Relaxed structures: NaLiNb2O6

In NaLiNb2O6, every Nb atom was replaced by Ta or Bi. Each began in the structure of NaLiNb2O6, and the atoms and the lattice relaxed within its symmetry.

NaLiBi2O6 (R3), held on the lattice of NaLiNb2O6, relaxed in PBEsol (VASP):
{"group": "R3", "cell": {"a": 5.335, "c": 13.798}, "sites": [["Bi", "3a", 0, 0, 0.5005], ["Bi", "3a", 0, 0, 0.997], ["Li", "3a", 0, 0, 0.2891], ["Na", "3a", 0, 0, 0.7781], ["O", "9b", 0.0028, 0.6918, 0.8988], ["O", "9b", 0.0583, 0.3698, 0.0609]]}
